Relaxed structures: TiCo4Ge3

Biaxial strain was applied to TiCo4Ge3 in the (001) plane. Positive strain is tensile. Indices refer to the conventional cell of the ordered crystal (I4/mmm). The atoms and the rest of the lattice relaxed, so that the only stress is the imposed one.

TiCo4Ge3 (I4/mmm), spin-polarized, relaxed in PBEsol:
{"group": "I4/mmm", "cell": {"a": 4.079, "c": 11.449}, "sites": [["Co", "8g", 0, 0.5, 0.1266], ["Ge", "2b", 0, 0, 0.5], ["Ge", "4e", 0, 0, 0.2448], ["Ti", "2a", 0, 0, 0]]}

TiCo4Ge3 (I4/mmm), -2.4% biaxial strain in the (001) plane, spin-polarized, relaxed in PBEsol:
{"group": "I4/mmm", "cell": {"a": 3.981, "c": 11.997}, "sites": [["Co", "8g", 0, 0.5, 0.129], ["Ge", "2b", 0, 0, 0.5], ["Ge", "4e", 0, 0, 0.2458], ["Ti", "2a", 0, 0, 0]]}

TiCo4Ge3 (I4/mmm), -1.2% biaxial strain in the (001) plane, spin-polarized, relaxed in PBEsol:
{"group": "I4/mmm", "cell": {"a": 4.03, "c": 11.712}, "sites": [["Co", "8g", 0, 0.5, 0.1273], ["Ge", "2b", 0, 0, 0.5], ["Ge", "4e", 0, 0, 0.2451], ["Ti", "2a", 0, 0, 0]]}

TiCo4Ge3 (I4/mmm), +1.2% biaxial strain in the (001) plane, spin-polarized, relaxed in PBEsol:
{"group": "I4/mmm", "cell": {"a": 4.128, "c": 11.279}, "sites": [["Co", "8g", 0, 0.5, 0.1265], ["Ge", "2b", 0, 0, 0.5], ["Ge", "4e", 0, 0, 0.2448], ["Ti", "2a", 0, 0, 0]]}

TiCo4Ge3 (I4/mmm), +2.4% biaxial strain in the (001) plane, spin-polarized, relaxed in PBEsol:
{"group": "I4/mmm", "cell": {"a": 4.177, "c": 11.133}, "sites": [["Co", "8g", 0, 0.5, 0.1267], ["Ge", "2b", 0, 0, 0.5], ["Ge", "4e", 0, 0, 0.2449], ["Ti", "2a", 0, 0, 0]]}

TiCo4Ge3 (I4/mmm), +2.4% biaxial strain in the (001) plane, other dimensions held, spin-polarized, relaxed in PBEsol:
{"group": "I4/mmm", "cell": {"a": 4.177, "c": 11.45}, "sites": [["Co", "8g", 0, 0.5, 0.1258], ["Ge", "2b", 0, 0, 0.5], ["Ge", "4e", 0, 0, 0.2437], ["Ti", "2a", 0, 0, 0]]}
